Computed properties of Cs2RuZnC6N6 (Fm-3m)

The starting structure is a calculated one from the Materials Cloud three-dimensional crystals database, as copied in the data set Massive Atomic Diversity.

How was it computed?
We optimised the atoms and lattice with plane-wave HSE06 in VASP, keeping the symmetry. For comparison we relaxed it with r2SCAN (VASP) and the machine-learned potential MACE-MPA-0.

Computing times, on virtual CPUs of a shared Intel Xeon server
Method | k-points | One run
HSE06 (VASP) | 3×3×3 | not given
r2SCAN (VASP) | 4×4×4 | not given
rSCAN (VASP) | 4×4×4 | not given
TASK (VASP) | 4×4×4 | not given
revPBE0 (VASP) | 2×2×2 | not given
HSE06+BSE (VASP) | 4×4×4 | not given
MACE-MPA-0 | n/a | under 1 s on 1 CPU
PBEsol+DMFT (w2dynamics) | 6×6×6 | 18 min on 8 CPUs
One run is the wall time to compute the 16-atom cell from scratch, at fixed geometry with those k-points, plus any analysis of its bands, orbitals and charges, which differs between methods. Semilocal runs correct the energies, forces and stresses of HSE06 (VASP) for a coarse k-mesh, and a single run's time leaves them out. The time of a method with +BSE in its name includes its semilocal bands and screening, but not the run whose gap it borrows. DMFT's k-points and times are for primitive cells, which can have fewer atoms, and one run covers its bands and all the iterations of its loop.

The formation energy's elemental references include diamond-cubic C.

Where are the atoms?
The crystal is cubic (Fm-3m). Its primitive cell in fractional coordinates:
a, b, c = 7.528, 7.528, 7.528 Å; α, β, γ = 60°, 60°, 60°
C 0.689 0.311 0.311
C 0.311 0.689 0.689
C 0.311 0.689 0.311
C 0.689 0.311 0.689
C 0.311 0.311 0.689
C 0.689 0.689 0.311
N 0.7986 0.2014 0.2014
N 0.2014 0.7986 0.7986
N 0.2014 0.7986 0.2014
N 0.7986 0.2014 0.7986
N 0.2014 0.2014 0.7986
N 0.7986 0.7986 0.2014
Zn 0 0 0
Ru 0.5 0.5 0.5
Cs 0.25 0.25 0.25
Cs 0.75 0.75 0.75

What does the calculation predict?
Property | Method and value
Band gap (eV) | HSE06 gives 5.79, r2SCAN gives 4.92
Formation energy (eV/atom) | HSE06 gives −0.242, r2SCAN gives −0.311, MACE-MPA-0 gives −0.255
Volume per atom (Å³) | HSE06 gives 18.86, r2SCAN gives 18.64, MACE-MPA-0 gives 19.60
Bulk modulus (GPa) | MACE-MPA-0 gives 59
Harmonic-mean hole mass (m_e) | r2SCAN gives 1.88

In HSE06 the gap is indirect. Dynamical mean-field theory (PBEsol+DMFT in w2dynamics; U = 4.8 eV and J = 0.62 eV on Ru d; a static U of 6 eV on N p) describes the paramagnet at 600 K. Such results depend on U and J, and a gap is typically 0.6 eV off. The paramagnet is an insulator, whose states are 64% Ru d just below the gap and 2% just above. It has a gap of about 5.0 eV and no large unscreened d moment. Excitons were added by the Bethe-Salpeter equation (HSE06+BSE, in VASP), on PBEsol bands moved rigidly to the gap of HSE06. In tests, such excitons' binding energies lay up to 35% above those of published calculations. The ions are held still. In a polar crystal their screening weakens the real binding, at times severalfold if it is well under 1 eV. The equation's k-mesh and limited bands can put its refractive index 5% off, or 10% near the absorption edge. HSE06's gap is often 1 to 3 eV too narrow in a wide-gap crystal, and about 1 eV in a thin film, which puts the excitons too low by as much, and an index up to 15% too high. In HSE06+BSE, the lowest direct exciton's binding energy is 1.73 eV, the lowest bright exciton's energy is 4.65 eV and the mean refractive index at 589 nm is 1.85. The binding energy counts from the smallest direct gap, and that exciton is dark or weak.

What is known of its stability?
At 0 K, PBEsol in the program VASP finds it unstable, with imaginary vibration at the zone centre (down to 44i cm⁻¹).